BaSr2Cu6Al3 (C2/m)

BaSr2Cu6Al3 was derived from BaCu2Al (R-3m) by replacing 66.7% of the Ba by Sr in an ordered pattern.

How was it computed?
The geometry is from r2SCAN (500 eV cutoff) under symmetry constraints. Values from PBEsol and the machine-learned potential MACE-MPA-0 follow a separate relaxation.

Computing times, on virtual CPUs of a shared AMD EPYC server
Method | k-points | One run
r2SCAN | 6×5×5 | 2.3 min on 1 CPU
PBEsol | 6×5×5 | 91 s on 1 CPU
r2SCAN+D3(BJ)-ATM | 6×5×5 | 89 s on 1 CPU
MACE-MPA-0 | n/a | under 1 s on 1 CPU
One run is the wall time to compute the 12-atom cell from scratch, at fixed geometry with those k-points, plus any analysis of its bands, orbitals and charges, which differs between methods.

The density of states is a broadened average over interpolated bands, and can be 20% or more from the value at the Fermi level itself. A review of the runs doubts the density of states, as the k-mesh, or the interpolation on it, may be too coarse.

What does the calculation predict?
Method | Formation energy (eV/atom) | Volume per atom (Å³) | Bulk modulus (GPa) | Density of states within 0.4 eV of E_F (states/eV per atom)
r2SCAN | −0.240 | 21.73 | n/a | 0.52
PBEsol | −0.205 | 21.14 | 57 | 0.54
MACE-MPA-0 | −0.231 | 22.40 | 46 | n/a

It has no band gap in r2SCAN. With 8×7×7 k-points in place of 6×5×5, r2SCAN gives a density of states within 0.4 eV of E_F of 0.43 states/eV per atom.

What is known of its stability?
At 0 K, r2SCAN finds no imaginary vibration at the zone centre. Its r2SCAN energy of mixing from BaCu2Al and SrCu2Al in the R-3m structure is +4 meV/atom.

Where are the atoms?
The crystal is monoclinic, C2/m (No. 12), with a = 7.451 Å, b = 12.907 Å, c = 5.961 Å, β = 114.5°. Its sites are Al 4h (0, 0.1674, 1/2), 2d (0, 1/2, 1/2); Cu 8j (0.316, 0.1669, 0.448), 4i (0.188, 0, 0.563); Sr 4g (0, 0.3335, 0); Ba 2a (0, 0, 0).